Crystal record: RuZn2Cu4 (R3m)

This crystal was modelled from NiAg2Cu4 (R3m; itself made from Cu by substitution) by replacing Ag by Zn, then replacing Ni by Ru.

How was it computed?
The geometry is from r2SCAN (500 eV cutoff) under symmetry constraints. Single-point runs followed with the hybrid HSE06. Values from the machine-learned potential PET-OMat-S follow a separate relaxation.

Computing times, on virtual CPUs of a shared AMD EPYC server
Method | k-points | One run
r2SCAN | 17×17×17 | 4 min on 2 CPUs
HSE06 | 14×14×14 | 2.3 min on 16 CPUs
PET-OMat-S | n/a | under 1 s on 1 CPU
One run is the wall time to compute the 7-atom cell from scratch, at fixed geometry with those k-points, plus any analysis of its bands, orbitals and charges, which differs between methods.

HSE06 tends to make a metal's bands too wide and its moments too large, so a GGA is often nearer to measurement. The density of states is a broadened average over interpolated bands, and can be 20% or more from the value at the Fermi level itself.

Where are the atoms?
The crystal is trigonal (R3m). Its primitive cell in POSCAR format:
RuZn2Cu4
1.0
-1.3083 2.2661 0
1.3083 2.2661 0
-1.3083 -0.7554 -14.787
Ru Cu Zn
1 4 2
Direct
0.569 0.862 0.293
0.8539 0.2923 0.4384
0.1417 0.7165 0.5748
0.4295 0.141 0.7116
0.7174 0.5651 0.8477
0.0037 0.9926 0.989
0.2848 0.4303 0.1455

What is known of its stability?
At 0 K, PET-OMat-S finds no imaginary vibration at the zone centre. In r2SCAN it is unstable against its elements.

What does the calculation predict?
Property | Method and value
Formation energy (eV/atom) | r2SCAN gives 0.069, PET-OMat-S gives 0.061
Volume per atom (Å³) | r2SCAN gives 12.53, PET-OMat-S gives 12.94
Bulk modulus (GPa) | PET-OMat-S gives 134
Density of states at E_F (states/eV per atom) | r2SCAN gives 0.49, HSE06 gives 0.37

It has no band gap in r2SCAN. It has none in HSE06 either.